Crystal record: ScZr2Au3Al3 (Amm2)

ScZr2Au3Al3 was modelled from ScZr2Cu3Al3 (Amm2) by replacing Cu by Au.

Our DFT code relaxed the cell in r2SCAN, with our DFT code's soft PAW datasets, plane waves to 500 eV, Gaussian smearing of 0.1 eV. A copy was also relaxed with the hybrid HSE06 (our DFT code), the hybrid HISS+SOC (our DFT code) and PBEsol+SOC (our DFT code).

Computing times, on virtual CPUs of a shared AMD EPYC server
Method | k-points | One run
r2SCAN (our DFT code) | 8×6×6 | 96 s on 1 CPU
r2SCAN (VASP) | 8×6×6 | not given
PBEsol+SOC (our DFT code) | 8×6×6 | 70 s on 2 CPUs
MVS (VASP) | 8×6×6 | not given
r2SCAN+SOC (our DFT code) | 8×6×6 | 1.9 min on 2 CPUs
HSE06 (our DFT code) | 8×6×6 | 74 s on 8 CPUs
HISS+SOC (our DFT code) | 8×6×6 | 6 min on 16 CPUs
One run is the wall time to compute the 9-atom cell from scratch, at fixed geometry with those k-points, plus any analysis of its bands, orbitals and charges, which differs between methods.

HSE06 tends to make a metal's bands too wide and its moments too large, so a GGA is often nearer to measurement. HISS+SOC tends to make a metal's bands too wide and its moments too large, so a GGA is often nearer to measurement. HISS is a doubly range-separated hybrid on PBE, with exact exchange only at middle range. The density of states is a broadened average over interpolated bands, and can be 20% or more from the value at the Fermi level itself.

Method | Formation energy (eV/atom) | Volume per atom (Å³) | Density of states at E_F (states/eV per atom)
r2SCAN | −0.760 | 18.49 | 0.37
HSE06 | −0.752 | 18.47 | 0.30
HISS+SOC | n/a | 18.27 | 0.26
PBEsol+SOC | −0.760 | 18.08 | 0.41

It has no band gap in r2SCAN. It has none in HSE06 or HISS+SOC either.

At 0 K, the machine-learned potential PET-MAD-S 1.6 finds no imaginary vibration in a supercell of 72 atoms.

The crystal is orthorhombic, Amm2 (No. 38), with a = 4.117 Å, b = 11.779 Å, c = 6.865 Å. Its sites are Al 2b (1/2, 0, 0.339), 4e (1/2, 0.3754, 0.209); Sc 2a (0, 0, 0.005); Au 2a (0, 0, 0.589), 4e (1/2, 0.1653, 0.085); Zr 4d (0, 0.2108, 0.377).